Relaxed structures: KNaCu2Te2

Films of KNaCu2Te2 with (11-20) faces were cut to different thicknesses. Each has the bulk's composition, and bare surfaces. Indices refer to the conventional cell of the ordered crystal (P-3m1). The in-plane lattice was held at the bulk's, and all atoms relaxed.

KNaCu2Te2 (P-3m1), relaxed in r2SCAN:
{"group": "P-3m1", "cell": {"a": 4.415, "c": 9.295}, "sites": [["Cu", "2d", "1/3", "2/3", 0.7209], ["K", "1a", 0, 0, 0], ["Na", "1b", 0, 0, 0.5], ["Te", "2d", "1/3", "2/3", 0.2706]]}

The (11-20) surface of KNaCu2Te2 (P-3m1), 4.4 Å film, relaxed in r2SCAN:
12
Lattice="9.2955 0 0 0 7.6458 0 0 0 15.1914" pbc="T T F"
K 0 3.823 5.888
Te 6.912 1.196 6.179
Te 2.383 6.45 6.179
Na 4.648 3.823 6.993
Cu 2.194 0.978 7.25
Cu 7.101 6.668 7.25
Cu 7.101 2.845 7.942
Cu 2.194 4.801 7.942
Na 4.648 0 8.198
Te 2.383 2.627 9.012
Te 6.912 5.019 9.012
K 0 0 9.304

The (11-20) surface of KNaCu2Te2 (P-3m1), 4.4 Å film, relaxed in PBEsol:
12
Lattice="9.2419 0 0 0 7.5769 0 0 0 15.1914" pbc="T T F"
K 0 3.788 5.988
Te 6.911 1.079 6.167
Te 2.331 6.497 6.167
Na 4.621 3.788 7.025
Cu 2.192 1.071 7.265
Cu 7.05 6.506 7.265
Cu 7.05 2.718 7.926
Cu 2.192 4.859 7.926
Na 4.621 0 8.166
Te 2.331 2.709 9.025
Te 6.911 4.868 9.025
K 0 0 9.203

The (11-20) surface of KNaCu2Te2 (P-3m1), 6.6 Å film, relaxed in r2SCAN:
18
Lattice="9.2955 0 0 0 7.6458 0 0 0 17.3828" pbc="T T F"
K 0 3.823 6.191
Te 6.714 1.422 6.305
Te 2.582 6.224 6.305
Na 4.648 3.823 6.743
Cu 2.546 0.875 7.112
Cu 6.749 6.771 7.112
K 0 0 8.691
Na 4.648 0 8.691
Cu 6.776 2.203 8.691
Te 2.322 2.749 8.691
Te 6.973 4.896 8.691
Cu 2.519 5.443 8.691
Cu 2.546 0.875 10.271
Cu 6.749 6.771 10.271
Na 4.648 3.823 10.64
Te 6.714 1.422 11.078
Te 2.582 6.224 11.078
K 0 3.823 11.192

The (11-20) surface of KNaCu2Te2 (P-3m1), 6.6 Å film, relaxed in PBEsol:
18
Lattice="9.2419 0 0 0 7.5769 0 0 0 17.3828" pbc="T T F"
K 0 3.788 6.217
Te 6.679 1.397 6.317
Te 2.563 6.18 6.317
Na 4.621 3.788 6.762
Cu 2.52 0.88 7.147
Cu 6.722 6.697 7.147
K 0 0 8.691
Na 4.621 0 8.691
Cu 6.737 2.163 8.691
Te 2.283 2.765 8.691
Te 6.959 4.812 8.691
Cu 2.505 5.414 8.691
Cu 2.52 0.88 10.236
Cu 6.722 6.697 10.236
Na 4.621 3.788 10.621
Te 6.679 1.397 11.066
Te 2.563 6.18 11.066
K 0 3.788 11.166

The (11-20) surface of KNaCu2Te2 (P-3m1), 6.6 Å film, relaxed in HSE06:
18
Lattice="9.3144 0 0 0 7.7143 0 0 0 17.3828" pbc="T T F"
K 0 3.857 6.225
Te 6.722 1.493 6.288
Te 2.592 6.221 6.288
Na 4.657 3.857 6.739
Cu 2.571 0.842 7.029
Cu 6.743 6.872 7.029
K 0 0 8.691
Na 4.657 0 8.691
Cu 6.788 2.269 8.691
Te 2.363 2.685 8.691
Te 6.952 5.03 8.691
Cu 2.526 5.445 8.691
Cu 2.571 0.842 10.354
Cu 6.743 6.872 10.354
Na 4.657 3.857 10.644
Te 6.722 1.493 11.095
Te 2.592 6.221 11.095
K 0 3.857 11.158

The (11-20) surface of KNaCu2Te2 (P-3m1), 8.8 Å film, relaxed in r2SCAN:
24
Lattice="9.2955 0 0 0 7.6458 0 0 0 19.5742" pbc="T T F"
K 0 3.823 6.246
Te 6.65 1.437 6.303
Te 2.645 6.209 6.303
Na 4.648 3.823 6.71
Cu 2.741 0.879 7.023
Cu 6.555 6.767 7.023
K 0 0 8.49
Cu 6.783 2.427 8.613
Cu 2.513 5.218 8.613
Te 2.392 2.624 8.711
Te 6.903 5.022 8.711
Na 4.648 0 8.938
Na 4.648 3.823 10.637
Te 6.903 1.199 10.863
Te 2.392 6.447 10.863
Cu 2.513 1.395 10.961
Cu 6.783 6.25 10.961
K 0 3.823 11.085
Cu 6.555 2.944 12.551
Cu 2.741 4.702 12.551
Na 4.648 0 12.864
K 0 0 13.328
Te 2.645 2.386 13.272
Te 6.65 5.26 13.272

The (11-20) surface of KNaCu2Te2 (P-3m1), 8.8 Å film, relaxed in PBEsol:
24
Lattice="9.2419 0 0 0 7.5769 0 0 0 19.5742" pbc="T T F"
Te 6.586 1.41 6.33
K 0 3.788 6.303
Te 2.656 6.166 6.33
Na 4.621 3.788 6.739
Cu 2.756 0.895 7.047
Cu 6.486 6.682 7.047
K 0 0 8.469
Cu 6.744 2.397 8.623
Cu 2.497 5.18 8.623
Te 2.349 2.618 8.726
Te 6.893 4.959 8.726
Na 4.621 0 8.97
Na 4.621 3.788 10.604
Te 6.893 1.171 10.848
Te 2.349 6.406 10.848
Cu 2.497 1.392 10.951
Cu 6.744 6.185 10.951
K 0 3.788 11.105
Cu 6.486 2.893 12.527
Cu 2.756 4.684 12.527
Na 4.621 0 12.835
Te 2.656 2.378 13.245
Te 6.586 5.199 13.245
K 0 0 13.271

The (11-20) surface of KNaCu2Te2 (P-3m1), 8.8 Å film, relaxed in HSE06:
24
Lattice="9.3144 0 0 0 7.7143 0 0 0 19.5742" pbc="T T F"
K 0 3.857 6.236
Te 6.661 1.489 6.283
Te 2.654 6.225 6.283
Na 4.657 3.857 6.68
Cu 2.791 0.855 6.97
Cu 6.524 6.859 6.97
K 0 0 8.48
Cu 6.792 2.475 8.613
Cu 2.522 5.239 8.613
Te 2.411 2.608 8.684
Te 6.904 5.106 8.684
Na 4.657 0 8.97
Na 4.657 3.857 10.604
Te 6.904 1.249 10.89
Te 2.411 6.465 10.89
Cu 2.522 1.382 10.961
Cu 6.792 6.333 10.961
K 0 3.857 11.094
Cu 6.524 3.002 12.604
Cu 2.791 4.712 12.604
Na 4.657 0 12.894
K 0 0 13.338
Te 2.654 2.368 13.291
Te 6.661 5.346 13.291

The (11-20) surface of KNaCu2Te2 (P-3m1), 11.0 Å film, relaxed in r2SCAN:
30
Lattice="9.2955 0 0 0 7.6458 0 0 0 21.7656" pbc="T T F"
K 0 3.823 6.247
Te 6.662 1.449 6.287
Te 2.634 6.197 6.287
Na 4.648 3.823 6.677
Cu 2.75 0.862 7.017
Cu 6.546 6.783 7.017
K 0 0 8.495
Cu 6.748 2.423 8.606
Cu 2.548 5.223 8.606
Te 2.45 2.621 8.703
Te 6.845 5.025 8.703
Na 4.648 0 8.942
Cu 2.48 1.275 10.883
Te 6.872 1.276 10.883
K 0 3.823 10.883
Na 4.648 3.823 10.883
Te 2.424 6.369 10.883
Cu 6.816 6.371 10.883
Na 4.648 0 12.824
Te 2.45 2.621 13.063
Te 6.845 5.025 13.063
Cu 6.748 2.423 13.159
Cu 2.548 5.223 13.159
K 0 0 13.271
Cu 2.75 0.862 14.748
Cu 6.546 6.783 14.748
Na 4.648 3.823 15.089
Te 6.662 1.449 15.479
K 0 3.823 15.519
Te 2.634 6.197 15.479

The (11-20) surface of KNaCu2Te2 (P-3m1), 11.0 Å film, relaxed in PBEsol:
30
Lattice="9.2419 0 0 0 7.5769 0 0 0 21.7656" pbc="T T F"
Te 6.596 1.428 6.322
K 0 3.788 6.321
Te 2.646 6.149 6.322
Na 4.621 3.788 6.705
Cu 2.778 0.872 7.05
Cu 6.464 6.705 7.05
K 0 0 8.483
Cu 6.703 2.395 8.627
Cu 2.538 5.182 8.627
Te 2.425 2.611 8.726
Te 6.817 4.965 8.726
Na 4.621 0 8.997
Cu 2.448 1.271 10.883
Te 6.868 1.258 10.883
K 0 3.788 10.883
Na 4.621 3.788 10.883
Te 2.374 6.319 10.883
Cu 6.794 6.306 10.883
Na 4.621 0 12.768
Te 2.425 2.611 13.04
Te 6.817 4.965 13.04
Cu 6.703 2.395 13.138
Cu 2.538 5.182 13.138
K 0 0 13.282
Cu 2.778 0.872 14.716
Cu 6.464 6.705 14.716
Na 4.621 3.788 15.06
Te 6.596 1.428 15.443
K 0 3.788 15.444
Te 2.646 6.149 15.443

The (11-20) surface of KNaCu2Te2 (P-3m1), 11.0 Å film, relaxed in HSE06:
30
Lattice="9.3144 0 0 0 7.7143 0 0 0 21.7656" pbc="T T F"
K 0 3.857 6.225
Te 6.665 1.492 6.253
Te 2.65 6.222 6.253
Na 4.657 3.857 6.644
Cu 2.802 0.847 6.957
Cu 6.513 6.867 6.957
K 0 0 8.453
Cu 6.747 2.468 8.59
Cu 2.567 5.246 8.59
Te 2.464 2.612 8.672
Te 6.851 5.102 8.672
Na 4.657 0 8.959
Cu 2.48 1.272 10.883
Te 6.882 1.305 10.883
K 0 3.857 10.883
Na 4.657 3.857 10.883
Te 2.432 6.409 10.883
Cu 6.835 6.443 10.883
Na 4.657 0 12.807
Te 2.464 2.612 13.094
Te 6.851 5.102 13.094
Cu 6.747 2.468 13.175
Cu 2.567 5.246 13.175
K 0 0 13.313
Cu 2.802 0.847 14.809
Cu 6.513 6.867 14.809
Na 4.657 3.857 15.121
Te 6.665 1.492 15.512
K 0 3.857 15.541
Te 2.65 6.222 15.512
